Relaxed structures: Hf3SnO8

In Hf3SnO8, every Sn atom was replaced by Ge, Zr or Nb. Each began in the structure of Hf3SnO8, and the atoms and the lattice relaxed within its symmetry.

Hf3GeO8 (Pmm2), unstable to distortion according to a learned potential, relaxed in PBE (VASP):
{"group": "Pmm2", "cell": {"a": 3.525, "b": 7.096, "c": 5.356}, "sites": [["Ge", "1a", 0, 0, 0.0217], ["Hf", "1b", 0, 0.5, 0.982], ["Hf", "2h", 0.5, 0.2547, 0.4983], ["O", "1c", 0.5, 0, 0.3572], ["O", "1c", 0.5, 0, 0.8577], ["O", "1d", 0.5, 0.5, 0.2864], ["O", "1d", 0.5, 0.5, 0.7966], ["O", "2g", 0, 0.2332, 0.1708], ["O", "2g", 0, 0.2638, 0.6801]]}

Hf3GeO8 (Pmm2), held on the lattice of Hf3SnO8, relaxed in PBE (VASP):
{"group": "Pmm2", "cell": {"a": 3.572, "b": 7.239, "c": 5.313}, "sites": [["Ge", "1a", 0, 0, 0.0314], ["Hf", "1b", 0, 0.5, 0.9772], ["Hf", "2h", 0.5, 0.256, 0.4968], ["O", "1c", 0.5, 0, 0.3627], ["O", "1c", 0.5, 0, 0.861], ["O", "1d", 0.5, 0.5, 0.2848], ["O", "1d", 0.5, 0.5, 0.7953], ["O", "2g", 0, 0.2332, 0.1711], ["O", "2g", 0, 0.2712, 0.6759]]}
